Relaxed structures: ScSbO4

In ScSbO4, one Sc atom in 8 was replaced by Cd or Lu. All runs used one cell of 48 atoms, in which the atoms and the lattice relaxed.

ScSbO4 (I-4), relaxed in r2SCAN:
{"group": "I-4", "cell": {"a": 6.06, "c": 8.705}, "sites": [["O", "8g", 0.067, 0.7425, 0.8724], ["Sb", "2d", 0, 0.5, 0.75], ["Sc", "2a", 0, 0, 0]]}

ScSbO4 (I-4), relaxed in r2SCAN+D3(BJ)-ATM:
{"group": "I-4", "cell": {"a": 5.951, "c": 8.647}, "sites": [["O", "8g", 0.0862, 0.7418, 0.8727], ["Sb", "2d", 0, 0.5, 0.75], ["Sc", "2a", 0, 0, 0]]}

Cd substituting for Sc in ScSbO4 (I-4), 1 in 8, spin-polarized, relaxed in r2SCAN:
{"group": "I-4", "cell": {"a": 12.055, "c": 17.059}, "sites": [["Cd", "2a", 0, 0, 0], ["O", "8g", 0.03, 0.1287, 0.4335], ["O", "8g", 0.0316, 0.6297, 0.9453], ["O", "8g", 0.0375, 0.6285, 0.4251], ["O", "8g", 0.0759, 0.136, 0.9419], ["O", "8g", 0.0991, 0.7886, 0.8191], ["O", "8g", 0.105, 0.2705, 0.2975], ["O", "8g", 0.1369, 0.3043, 0.8212], ["O", "8g", 0.1404, 0.7937, 0.3139], ["Sb", "8g", 0.0109, 0.7561, 0.3671], ["Sb", "8g", 0.0189, 0.2543, 0.8828], ["Sc", "2b", 0, 0, 0.5], ["Sc", "4f", 0, 0.5, 0.0107], ["Sc", "8g", 0.2298, 0.7562, 0.7541]]}

Cd substituting for Sc in ScSbO4 (I-4), 1 in 8, spin-polarized, relaxed in PBEsol:
{"group": "I-4", "cell": {"a": 12.041, "c": 17.073}, "sites": [["Cd", "2a", 0, 0, 0], ["O", "8g", 0.0312, 0.1282, 0.434], ["O", "8g", 0.0324, 0.6293, 0.9446], ["O", "8g", 0.0376, 0.6279, 0.4263], ["O", "8g", 0.0764, 0.1351, 0.9419], ["O", "8g", 0.1004, 0.7892, 0.8183], ["O", "8g", 0.1058, 0.2719, 0.2978], ["O", "8g", 0.1371, 0.3035, 0.8206], ["O", "8g", 0.1405, 0.7936, 0.3143], ["Sb", "8g", 0.0104, 0.7557, 0.3677], ["Sb", "8g", 0.0183, 0.2535, 0.8825], ["Sc", "2b", 0, 0, 0.5], ["Sc", "4f", 0, 0.5, 0.0096], ["Sc", "8g", 0.2308, 0.7562, 0.754]]}

Cd substituting for Sc in ScSbO4 (I-4), 1 in 8, spin-polarized, relaxed in r2SCAN+D3(BJ)-ATM:
{"group": "I-4", "cell": {"a": 11.858, "c": 16.52}, "sites": [["Cd", "2a", 0, 0, 0], ["O", "8g", 0.0279, 0.8693, 0.5691], ["O", "8g", 0.0403, 0.3702, 0.0491], ["O", "8g", 0.0528, 0.373, 0.583], ["O", "8g", 0.0805, 0.2062, 0.1823], ["O", "8g", 0.0892, 0.8608, 0.0474], ["O", "8g", 0.0925, 0.7314, 0.7138], ["O", "8g", 0.1511, 0.6814, 0.1657], ["O", "8g", 0.1555, 0.1951, 0.6902], ["Sb", "8g", 0.0227, 0.2414, 0.6398], ["Sb", "8g", 0.0285, 0.7428, 0.1097], ["Sc", "2b", 0, 0, 0.5], ["Sc", "4f", 0, 0.5, 0.5183], ["Sc", "8g", 0.2151, 0.2391, 0.2477]]}

Lu substituting for Sc in ScSbO4 (I-4), 1 in 8, relaxed in r2SCAN:
{"group": "I-4", "cell": {"a": 12.178, "c": 17.478}, "sites": [["Lu", "2a", 0, 0, 0], ["O", "8g", 0.029, 0.6286, 0.4364], ["O", "8g", 0.0294, 0.6274, 0.9345], ["O", "8g", 0.0301, 0.1285, 0.4361], ["O", "8g", 0.0409, 0.1333, 0.933], ["O", "8g", 0.1194, 0.2868, 0.8081], ["O", "8g", 0.1205, 0.779, 0.3138], ["O", "8g", 0.1215, 0.7838, 0.8158], ["O", "8g", 0.123, 0.2793, 0.3146], ["Sb", "8g", 0.0008, 0.2501, 0.3751], ["Sb", "8g", 0.0026, 0.2527, 0.8726], ["Sc", "2b", 0, 0, 0.5], ["Sc", "4f", 0, 0.5, 0.5005], ["Sc", "8g", 0.249, 0.7508, 0.7516]]}

Lu substituting for Sc in ScSbO4 (I-4), 1 in 8, relaxed in PBEsol:
{"group": "I-4", "cell": {"a": 12.135, "c": 17.448}, "sites": [["Lu", "2a", 0, 0, 0], ["O", "8g", 0.0319, 0.6281, 0.4365], ["O", "8g", 0.0321, 0.1281, 0.4364], ["O", "8g", 0.0321, 0.6268, 0.9349], ["O", "8g", 0.0429, 0.1329, 0.9334], ["O", "8g", 0.1205, 0.2892, 0.8085], ["O", "8g", 0.1214, 0.7858, 0.8152], ["O", "8g", 0.1217, 0.7815, 0.3135], ["O", "8g", 0.1229, 0.2815, 0.3141], ["Sb", "8g", 0.0003, 0.2501, 0.375], ["Sb", "8g", 0.0027, 0.2529, 0.8727], ["Sc", "2b", 0, 0, 0.5], ["Sc", "4f", 0, 0.5, 0.5004], ["Sc", "8g", 0.2486, 0.751, 0.7514]]}

Lu substituting for Sc in ScSbO4 (I-4), 1 in 8, relaxed in r2SCAN+D3(BJ)-ATM:
{"group": "I-4", "cell": {"a": 11.966, "c": 17.359}, "sites": [["Lu", "2a", 0, 0, 0], ["O", "8g", 0.0391, 0.6291, 0.4366], ["O", "8g", 0.0396, 0.6276, 0.9345], ["O", "8g", 0.0409, 0.1287, 0.4363], ["O", "8g", 0.0491, 0.1338, 0.9331], ["O", "8g", 0.1191, 0.2959, 0.8082], ["O", "8g", 0.1202, 0.7894, 0.3139], ["O", "8g", 0.1211, 0.7931, 0.8152], ["O", "8g", 0.1227, 0.2896, 0.3143], ["Sb", "8g", 0.001, 0.25, 0.3752], ["Sb", "8g", 0.0023, 0.2528, 0.8724], ["Sc", "2b", 0, 0, 0.5], ["Sc", "4f", 0, 0.5, 0.5006], ["Sc", "8g", 0.2493, 0.7506, 0.7515]]}
